Relaxed structures: Hg2SeTe

The amount of Cl in Hg2SeTe was varied, by putting it in place of one Te atom in cells of 32 and 16 atoms. In each cell the atoms and the lattice relaxed.

Hg2SeTe (P-4m2), relaxed in vdW-DF3-opt1 (Quantum ESPRESSO):
{"group": "P-4m2", "cell": {"a": 4.521, "c": 12.629}, "sites": [["Hg", "1a", 0, 0, 0], ["Hg", "1d", 0, 0, 0.5], ["Hg", "2f", 0.5, 0.5, 0.2681], ["Se", "2g", 0, 0.5, 0.3845], ["Te", "2g", 0, 0.5, 0.8659]]}

Hg2SeTe (P-4m2), relaxed in r2SCAN+rVV10 (our DFT code):
{"group": "P-4m2", "cell": {"a": 4.5, "c": 12.559}, "sites": [["Hg", "1a", 0, 0, 0], ["Hg", "1d", 0, 0, 0.5], ["Hg", "2f", 0.5, 0.5, 0.2677], ["Se", "2g", 0, 0.5, 0.3844], ["Te", "2g", 0, 0.5, 0.866]]}

Hg2SeTe (P-4m2), relaxed in LDA (CP2K):
{"group": "P-4m2", "cell": {"a": 4.457, "c": 12.468}, "sites": [["Hg", "1a", 0, 0, 0], ["Hg", "1d", 0, 0, 0.5], ["Hg", "2f", 0.5, 0.5, 0.2683], ["Se", "2g", 0, 0.5, 0.3845], ["Te", "2g", 0, 0.5, 0.8659]]}

Cl substituting for Te in Hg2SeTe (P-4m2), 12.5% Cl, relaxed in r2SCAN (our DFT code):
32
Lattice="0 9.0575 0 -9.0418 0 0 4.5209 4.5287 12.7263" pbc="T T T"
Te -6.781 4.529 1.609
Te -2.26 4.529 1.72
Cl -6.781 9.057 1.684
Te -2.26 9.058 1.806
Hg -6.781 2.414 3.441
Hg -6.781 6.644 3.441
Hg -2.26 2.315 3.464
Hg -2.26 6.743 3.464
Se -4.548 2.221 4.876
Se 0.027 2.221 4.876
Se -4.548 6.837 4.876
Se 0.027 6.837 4.876
Hg -4.585 4.529 6.307
Hg 0.064 4.529 6.307
Hg -4.601 9.057 6.438
Hg 0.081 9.057 6.438
Se -2.26 4.529 7.713
Se -2.26 9.057 7.795
Se 2.26 4.529 7.863
Se 2.26 9.058 7.977
Hg -2.26 6.759 9.188
Hg -2.26 11.356 9.188
Hg 2.26 6.739 9.432
Hg 2.26 11.376 9.432
Te -4.448 6.785 11.035
Te -0.073 6.785 11.035
Te -4.448 11.33 11.035
Te -0.073 11.33 11.035
Hg 0.178 4.529 12.672
Hg 4.342 4.529 12.672
Hg 0.067 9.057 12.691
Hg 4.454 9.057 12.691

Cl substituting for Te in Hg2SeTe (P-4m2), 12.5% Cl, relaxed in PBEsol (our DFT code):
32
Lattice="0 8.9727 0 -8.957 0 0 4.4785 4.4864 12.6133" pbc="T T T"
Te -6.718 4.486 1.598
Te -2.239 4.486 1.697
Cl -6.718 8.973 1.657
Te -2.239 8.973 1.775
Hg -2.239 2.285 3.414
Hg -6.718 2.377 3.41
Hg -6.718 6.596 3.41
Hg -2.239 6.688 3.414
Se -4.498 2.203 4.831
Se 0.02 2.203 4.831
Se -4.498 6.77 4.831
Se 0.02 6.77 4.831
Hg -4.531 4.486 6.257
Hg 0.053 4.486 6.257
Hg -4.546 8.973 6.373
Hg 0.067 8.973 6.373
Se -2.239 4.486 7.662
Se -2.239 8.973 7.737
Se 2.239 4.486 7.791
Se 2.239 8.973 7.896
Hg -2.239 6.7 9.132
Hg -2.239 11.245 9.132
Hg 2.239 6.681 9.335
Hg 2.239 11.265 9.335
Te -4.412 6.721 10.938
Te -0.067 6.721 10.938
Te -4.412 11.224 10.938
Te -0.067 11.224 10.938
Hg 0.136 4.486 12.574
Hg 4.342 4.486 12.574
Hg 0.055 8.973 12.58
Hg 4.423 8.973 12.58

Cl substituting for Te in Hg2SeTe (P-4m2), 12.5% Cl, relaxed in vdW-DF3-opt1 (Quantum ESPRESSO):
32
Lattice="0 9.0385 0 -9.0187 0 0 4.5093 4.5192 12.6691" pbc="T T T"
Te -6.764 4.519 1.58
Te -2.255 4.519 1.721
Cl -6.764 9.038 1.677
Te -2.255 9.038 1.816
Hg -6.764 2.39 3.397
Hg -6.764 6.648 3.397
Hg -2.255 2.309 3.471
Hg -2.255 6.73 3.471
Se -4.546 2.207 4.856
Se 0.037 2.207 4.856
Se -4.546 6.832 4.856
Se 0.037 6.832 4.856
Hg -4.595 4.519 6.26
Hg 0.085 4.519 6.26
Hg -4.621 9.038 6.424
Hg 0.111 9.038 6.424
Se -2.255 4.519 7.634
Se -2.255 9.038 7.73
Se 2.255 4.519 7.837
Se 2.255 9.038 7.993
Hg -2.255 6.742 9.1
Hg -2.255 11.335 9.1
Hg 2.255 6.705 9.425
Hg 2.255 11.372 9.425
Te -4.409 6.759 10.984
Te -0.1 6.759 10.984
Te -4.409 11.318 10.984
Te -0.1 11.318 10.984
Hg 0.078 9.038 12.619
Hg 4.431 9.038 12.619
Hg 0.144 4.519 12.653
Hg 4.366 4.519 12.653

Cl substituting for Te in Hg2SeTe (P-4m2), 12.5% Cl, relaxed in HSE06 (our DFT code):
32
Lattice="0 9.0564 0 -9.0153 0 0 4.5077 4.5282 12.769" pbc="T T T"
Te -6.761 4.528 1.635
Te -2.254 4.528 1.722
Cl -6.761 9.056 1.689
Te -2.254 9.056 1.789
Hg -2.254 2.304 3.44
Hg -2.254 6.752 3.44
Hg -6.761 2.425 3.481
Hg -6.761 6.631 3.481
Se -4.521 2.234 4.887
Se 0.013 2.234 4.887
Se -4.521 6.822 4.887
Se 0.013 6.822 4.887
Hg -4.549 4.528 6.356
Hg 0.041 4.528 6.356
Hg -4.56 9.056 6.429
Hg 0.052 9.056 6.429
Se -2.254 4.528 7.791
Se -2.254 9.056 7.836
Se 2.254 4.528 7.899
Se 2.254 9.056 7.963
Hg -2.254 6.773 9.253
Hg -2.254 11.34 9.253
Hg 2.254 6.762 9.436
Hg 2.254 11.351 9.436
Te -4.452 6.797 11.079
Te -0.056 6.797 11.079
Te -4.452 11.316 11.079
Te -0.056 11.316 11.079
Hg 0.182 4.528 12.685
Hg 4.326 4.528 12.685
Hg 0.054 9.056 12.748
Hg 4.454 9.056 12.748

Cl substituting for Te in Hg2SeTe (P-4m2), 12.5% Cl, relaxed in LDA (CP2K):
32
Lattice="0 8.9049 0 -8.8944 0 0 4.4472 4.4525 12.5096" pbc="T T T"
Te -6.671 4.452 1.596
Cl -6.671 8.905 1.646
Te -2.224 4.452 1.687
Te -2.224 8.905 1.772
Hg -6.671 2.31 3.361
Hg -2.224 2.268 3.408
Hg -6.671 6.594 3.361
Hg -2.224 6.636 3.408
Se -4.473 2.181 4.792
Se 0.026 2.181 4.792
Se -4.473 6.724 4.792
Se 0.026 6.724 4.792
Hg -4.505 4.452 6.193
Hg 0.058 4.452 6.193
Hg -4.511 8.905 6.324
Hg 0.064 8.905 6.324
Se -2.224 4.452 7.579
Se 2.224 4.452 7.719
Se -2.224 8.905 7.673
Se 2.224 8.905 7.835
Hg -2.224 6.642 9.045
Hg -2.224 11.167 9.045
Hg 2.224 6.626 9.246
Hg 2.224 11.184 9.246
Te -4.38 6.663 10.847
Te -0.067 6.663 10.847
Te -4.38 11.147 10.847
Te -0.067 11.147 10.847
Hg 0.104 4.452 12.503
Hg 4.343 4.452 12.503
Hg 0.047 8.905 12.476
Hg 4.401 8.905 12.476

Cl substituting for Te in Hg2SeTe (P-4m2), 25% Cl, relaxed in r2SCAN (our DFT code):
16
Lattice="-4.5427 4.5244 0 -4.5427 -4.5244 0 4.5427 0 12.7372" pbc="T T T"
Cl -6.814 0 1.627
Te -2.271 0 1.752
Hg -2.271 -2.247 3.498
Hg -2.271 2.247 3.498
Se -4.543 -2.262 4.855
Se -4.543 2.262 4.855
Hg -4.519 0 6.388
Hg -0.024 0 6.388
Se 2.271 0 7.829
Se -2.271 0 7.879
Hg -2.271 -2.283 9.308
Hg -2.271 2.283 9.308
Te 0 -2.262 11.055
Te 0 2.262 11.055
Hg 0.151 0 12.67
Hg 4.392 0 12.67

Cl substituting for Te in Hg2SeTe (P-4m2), 25% Cl, relaxed in PBEsol (our DFT code):
16
Lattice="-4.4891 4.4874 0 -4.4891 -4.4874 0 4.4891 0 12.6132" pbc="T T T"
Cl -6.734 0 1.625
Te -2.245 0 1.711
Hg -2.245 -2.209 3.445
Hg -2.245 2.209 3.445
Se -4.489 -2.244 4.812
Se -4.489 2.244 4.812
Hg -4.454 0 6.321
Hg -0.035 0 6.321
Se 2.245 0 7.742
Se -2.245 0 7.82
Hg -2.245 -2.278 9.223
Hg -2.245 2.278 9.223
Te 0 -2.244 10.95
Te 0 2.244 10.95
Hg 0.094 0 12.56
Hg 4.395 0 12.56

Cl substituting for Te in Hg2SeTe (P-4m2), 25% Cl, relaxed in vdW-DF3-opt1 (Quantum ESPRESSO):
16
Lattice="-4.5242 4.5178 0 -4.5242 -4.5178 0 4.5242 0 12.6623" pbc="T T T"
Cl -6.786 0 1.63
Te -2.262 0 1.748
Hg -2.262 -2.268 3.46
Hg -2.262 2.268 3.46
Se -4.524 -2.259 4.828
Se -4.524 2.259 4.828
Hg -4.463 0 6.341
Hg -0.061 0 6.341
Se 2.262 0 7.739
Se -2.262 0 7.868
Hg -2.262 -2.317 9.248
Hg -2.262 2.317 9.248
Te 0 -2.259 10.992
Te 0 2.259 10.992
Hg 0.11 0 12.62
Hg 4.414 0 12.62

Cl substituting for Te in Hg2SeTe (P-4m2), 25% Cl, relaxed in r2SCAN+rVV10 (our DFT code):
16
Lattice="-4.5205 4.4883 0 -4.5205 -4.4883 0 4.5205 0 12.6006" pbc="T T T"
Cl -6.781 0 1.577
Te -2.26 0 1.769
Hg -2.26 -2.292 3.449
Hg -2.26 2.292 3.449
Se -4.52 -2.244 4.797
Se -4.52 2.244 4.797
Hg -4.469 0 6.315
Hg -0.051 0 6.315
Se 2.26 0 7.716
Se -2.26 0 7.818
Hg -2.26 -2.288 9.212
Hg -2.26 2.288 9.212
Te 0 -2.244 10.938
Te 0 2.244 10.938
Hg 0.167 0 12.552
Hg 4.353 0 12.552

Cl substituting for Te in Hg2SeTe (P-4m2), 25% Cl, relaxed in HSE06 (our DFT code):
16
Lattice="-4.5295 4.5251 0 -4.5295 -4.5251 0 4.5295 0 12.7843" pbc="T T T"
Cl -6.794 0 1.63
Te -2.265 0 1.726
Hg -2.265 -2.196 3.512
Hg -2.265 2.196 3.512
Se -4.53 -2.263 4.875
Se -4.53 2.263 4.875
Hg -4.525 0 6.415
Hg -0.004 0 6.415
Se -2.265 0 7.899
Se 2.265 0 7.886
Hg -2.265 -2.267 9.348
Hg -2.265 2.267 9.348
Te 0 -2.263 11.101
Te 0 2.263 11.101
Hg 0.126 0 12.707
Hg 4.403 0 12.707

Cl substituting for Te in Hg2SeTe (P-4m2), 25% Cl, relaxed in LDA (CP2K):
16
Lattice="-4.456 4.4463 0 -4.456 -4.4463 0 4.456 0 12.4906" pbc="T T T"
Cl -6.684 0 1.6
Te -2.228 0 1.717
Hg -2.228 -2.246 3.395
Hg -2.228 2.246 3.395
Se -4.456 -2.223 4.762
Se -4.456 2.223 4.762
Hg -4.397 0 6.25
Hg -0.059 0 6.25
Se 2.228 0 7.636
Se -2.228 0 7.762
Hg -2.228 -2.28 9.129
Hg -2.228 2.28 9.129
Te 0 -2.223 10.846
Te 0 2.223 10.846
Hg 0.075 0 12.469
Hg 4.381 0 12.469
